Ta2NbC3 (Cmcm)

The starting structure is that of TaC (Fm-3m), with 1/3 of the Ta replaced by Nb in one ordered arrangement.

Method
VASP relaxed the cell in r2SCAN, with PBE PAW potentials (C, Nb_sv, Ta_pv), a 520 eV cutoff, Gaussian smearing of 0.1 eV. A copy was also relaxed with the machine-learned potential MACE-MPA-0.

Computing times, on virtual CPUs of a shared Intel Xeon server
Method | k-points | One run
r2SCAN (VASP) | 8×8×8 | 2.9 min on 8 CPUs
MACE-MPA-0 | n/a | under 1 s on 1 CPU
One run is the wall time to compute the 12-atom cell from scratch, at fixed geometry with those k-points, plus any analysis of its bands, orbitals and charges, which differs between methods.

The formation energy's elemental references include diamond-cubic C. The density of states is a broadened average over interpolated bands, and can be 20% or more from the value at the Fermi level itself.

Properties
Property | Method and value
Formation energy (eV/atom) | r2SCAN gives −0.723, MACE-MPA-0 gives −0.610
Volume per atom (Å³) | r2SCAN gives 11.18, MACE-MPA-0 gives 11.27
Bulk modulus (GPa) | MACE-MPA-0 gives 368
Density of states within 0.4 eV of E_F (states/eV per atom) | r2SCAN gives 0.30

It has no band gap in r2SCAN, and the states at the Fermi level are mainly Ta d and Nb d.

Stability
At 0 K, MACE-MPA-0 finds no imaginary vibration in a supercell of 24 atoms.

Structure
The crystal is orthorhombic, Cmcm (No. 63), with a = 4.466 Å, b = 13.456 Å, c = 4.466 Å. Its sites are C 4c (0, 0.0856, 3/4), 4c (0, 0.2511, 1/4), 4c (0, 0.5840, 1/4); Nb 4c (0, 0.0815, 1/4); Ta 4c (0, 0.7490, 1/4), 4c (0, 0.4190, 1/4).